Relaxed structures: CuBr2

In a sheet of CuBr2, every Cu atom was replaced by Mn, Fe or Co. Each began in the structure of CuBr2, and the atoms and the in-plane lattice relaxed within its symmetry.

A sheet of CuBr2, spin-polarized, relaxed in PBE (doubtful):
3
Lattice="4.4108 0.1923 0 -1.5271 3.1509 0 0 0 15.9502" pbc="T T F"
Br -0.07 1.912 6.49
Cu 0 0 7.975
Br 2.953 1.431 9.46

A sheet of FeBr2, spin-polarized, relaxed in PBE:
3
Lattice="3.7222 -0.2693 0 -1.6275 3.358 0 0 0 16.0639" pbc="T T F"
Br 0.156 2.149 6.536
Fe 0 0 8.032
Br 1.939 0.94 9.528

A sheet of CoBr2, spin-polarized, not the ground state, unstable to distortion according to a learned potential, relaxed in PBE (doubtful):
3
Lattice="3.5849 -0.3129 0 -1.6095 3.3207 0 0 0 16.0204" pbc="T T F"
Br 0.165 2.131 6.657
Co 0 0 8.01
Br 1.81 0.877 9.364

A sheet of FeBr2, held on the lattice of CuBr2, spin-polarized, relaxed in PBE:
3
Lattice="4.4155 0.1946 0 -1.5271 3.1507 0 0 0 15.9502" pbc="T T F"
Br 0.213 2.049 6.527
Fe 0 0 7.975
Br 2.675 1.297 9.424
